Co6NiTi2Si2 (P3m1)

Co6NiTi2Si2 was derived from Co6NiGe2Si2 (P3m1; itself made from Co7Ge4 by substitution) by replacing Ge by Ti.

Method
The geometry is from r2SCAN (our DFT code, 500 eV cutoff) under symmetry constraints. Single-point runs followed with the hybrid HSE06 (our DFT code). Values from PBEsol (our DFT code) and the machine-learned potential SevenNet-l3i5 follow a separate relaxation.

Computing times, on virtual CPUs of a shared Intel Xeon server
Method | k-points | One run
r2SCAN (our DFT code) | 9×9×3 | 2.5 min on 1 CPU
r2SCAN (VASP) | 9×9×3 | not given
PBEsol (our DFT code) | 9×9×3 | 78 s on 1 CPU
mBEEF (VASP) | 9×9×3 | not given
HSE06 (our DFT code) | 9×9×3 | 4.7 min on 6 CPUs
SevenNet-l3i5 | n/a | 1.2 s on 1 CPU
One run is the wall time to compute the 11-atom cell from scratch, at fixed geometry with those k-points, plus any analysis of its bands, orbitals and charges, which differs between methods.

A machine-learned potential finds that this structure, once disturbed, distorts and gains at least 25 meV per atom. The properties listed below are for a state with no moment on Co or Ni. HSE06 tends to make a metal's bands too wide and its moments too large, so a GGA is often nearer to measurement. The density of states is a broadened average over interpolated bands, and can be 20% or more from the value at the Fermi level itself.

Structure
The crystal is trigonal (P3m1). Its primitive cell in POSCAR format:
Co6NiTi2Si2
1.0
3.8841 0 0
-1.9421 3.3638 0
0 0 9.6999
Si Co Ni Ti
2 6 1 2
Direct
0.6667 0.3333 0.7807
0.3333 0.6667 0.5113
0 0 0.8682
0 0 0.1219
0 0 0.6221
0.6667 0.3333 0.4868
0.3333 0.6667 0.7444
0.3333 0.6667 0.2741
0 0 0.3775
0.6667 0.3333 0.2153
0.3333 0.6667 0.9976

Stability
At 0 K, SevenNet-l3i5 finds no imaginary vibration in a supercell of 44 atoms.

Properties
Formation energy (eV/atom): r2SCAN gives −0.191, PBEsol gives −0.378, SevenNet-l3i5 gives −0.406
Volume per atom (Å³): r2SCAN gives 11.52, PBEsol gives 11.42, SevenNet-l3i5 gives 12.03
Bulk modulus (GPa): SevenNet-l3i5 gives 170
Density of states within 0.4 eV of E_F (states/eV per atom): r2SCAN gives 0.91, HSE06 gives 0.49, PBEsol gives 1.02

It has no band gap in r2SCAN, and the states at the Fermi level are mainly Co d. It has none in HSE06 either.